LiBa2CuAs2 (P-6m2)

LiBa2CuAs2 was modelled from LiBa2CuSb2 (P-6m2) by replacing Sb by As.

Structure relaxed by r2SCAN in the program VASP. Also run on that structure: the hybrid HSE06 (VASP).

Computing times, on virtual CPUs of a shared Intel Xeon server
Method | k-points | One run
r2SCAN (VASP) | 7×7×3 | not given
rSCAN (GPAW) | 7×7×3 | 2.1 min on 2 CPUs
MVS (VASP) | 7×7×3 | not given
HSE12s (VASP) | 4×4×2 | not given
HSE06 (VASP) | 4×4×2 | not given
One run is the wall time to compute the 6-atom cell from scratch, at fixed geometry with those k-points, plus any analysis of its bands, orbitals and charges, which differs between methods. Semilocal runs correct the energies, forces and stresses of HSE06 (VASP) for a coarse k-mesh, and a single run's time leaves them out.

For the thermal conductivity, force constants were fitted to randomly displaced supercells, with k-meshes of their own, for the phonons' Boltzmann equation with three-phonon, four-phonon and isotope scattering. The crystal is perfect, ordered and at its 0 K volume, and conduction and scattering by electrons are left out. With r2SCAN or PBEsol, half of about 90 measured crystals came within a fifth and nine in ten within a factor of 2, not counting the softest and most anharmonic, for which no value is given. Heat that tunnels between modes is added, by Wigner's formula. Where no program gave Born charges under r2SCAN, PBEsol's were used, which in eleven tests changed a value by up to 4%. A learned potential lacks long-range dipole forces, and is typically 10 to 25% from DFT. The HSE06 k-mesh is coarse, which can put its gap about 0.05 eV off.

data_LiBa2CuAs2
_symmetry_space_group_name_H-M 'P-6m2'
_symmetry_Int_Tables_number 187
_cell_length_a 4.462
_cell_length_b 4.462
_cell_length_c 9.057
_cell_angle_alpha 90
_cell_angle_beta 90
_cell_angle_gamma 120
loop_
_atom_site_label
_atom_site_fract_x
_atom_site_fract_y
_atom_site_fract_z
Li1 0 0 0
Cu1 0.6667 0.3333 0.5
As1 0 0 0.5
As2 0.6667 0.3333 0
Ba1 0.3333 0.6667 0.251

At 0 K, PBEsol in the program VASP finds no imaginary vibration at the zone centre.

Property | r2SCAN | HSE06
Band gap (eV) | 0.66 | 1.07
Formation energy (eV/atom) | −1.039 | n/a
Volume per atom (Å³) | 26.03 | n/a
Mean lattice thermal conductivity at 300 K (W/(m K)) | 1.83 | n/a

In r2SCAN the gap is indirect; the valence edge is mainly As p and Cu d; the conduction edge is mainly Ba d and Cu p. In GPAW, PBEsol gives a mean lattice thermal conductivity at 300 K of 1.76 W/(m K) (while in VASP it gives 2.01 W/(m K)). Local-orbital LDA in the program PySCF disagrees on the band gap, giving 0.24 eV. LDA in the program GPAW disagrees on the band gap, giving 0.24 eV.